Tetragonal KTlTe2 from first principles

The starting structure is a calculated one from the Alexandria database (agm002155926).

r2SCAN: meta-GGA DFT (VASP), gave the structure
HSE06: hybrid DFT (VASP), relaxed for itself
PBEsol: plane-wave DFT (VASP), relaxed for itself
PET-OMat-S: machine-learned potential, relaxed for itself

Computing times, on virtual CPUs of a shared Intel Xeon server
Method | k-points | One run
r2SCAN (VASP) | 4×4×4 | not given
r2SCAN (GPAW) | 4×4×4 | 6.6 min on 8 CPUs
PBEsol (VASP) | 4×4×4 | not given
rSCAN (GPAW) | 4×4×4 | 8.6 min on 4 CPUs
B3PW91 (VASP) | 2×2×2 | not given
HSE06 (VASP) | 2×2×2 | not given
PET-OMat-S | n/a | under 1 s on 1 CPU
One run is the wall time to compute the 8-atom cell from scratch, at fixed geometry with those k-points, plus any analysis of its bands, orbitals and charges, which differs between methods. Semilocal runs correct the energies, forces and stresses of B3PW91 (VASP) and HSE06 (VASP) for a coarse k-mesh, and a single run's time leaves them out.

Spin-orbit coupling is left out of the properties listed below, though the crystal holds Te and Tl. The HSE06 k-mesh is coarse, which can put its gap about 0.05 eV off.

data_KTlTe2
_symmetry_space_group_name_H-M 'I4/mcm'
_symmetry_Int_Tables_number 140
_cell_length_a 8.731
_cell_length_b 8.731
_cell_length_c 7.501
_cell_angle_alpha 90
_cell_angle_beta 90
_cell_angle_gamma 90
loop_
_atom_site_label
_atom_site_fract_x
_atom_site_fract_y
_atom_site_fract_z
K1 0 0 0.25
Te1 0.3201 0.1799 0
Tl1 0 0.5 0.25

Tl has 4 Te at 2.91 Å.

Property | Method and value
Band gap (eV) | r2SCAN gives 0.29, HSE06 gives 0.80, PBEsol gives 0.00
Formation energy (eV/atom) | r2SCAN gives −0.667, HSE06 gives −0.618, PBEsol gives −0.498, PET-OMat-S gives −0.527
Volume per atom (Å³) | r2SCAN gives 35.74, HSE06 gives 35.90, PBEsol gives 33.59, PET-OMat-S gives 37.14
Bulk modulus (GPa) | r2SCAN gives 18, PBEsol gives 19, PET-OMat-S gives 15
Harmonic-mean electron mass (m_e) | HSE06 gives 0.221
Harmonic-mean hole mass (m_e) | HSE06 gives 0.63

The hybrid B3PW91 in the program VASP disagrees on the band gap, giving 1.15 eV.

At 0 K, PBEsol finds no imaginary vibration at the zone centre.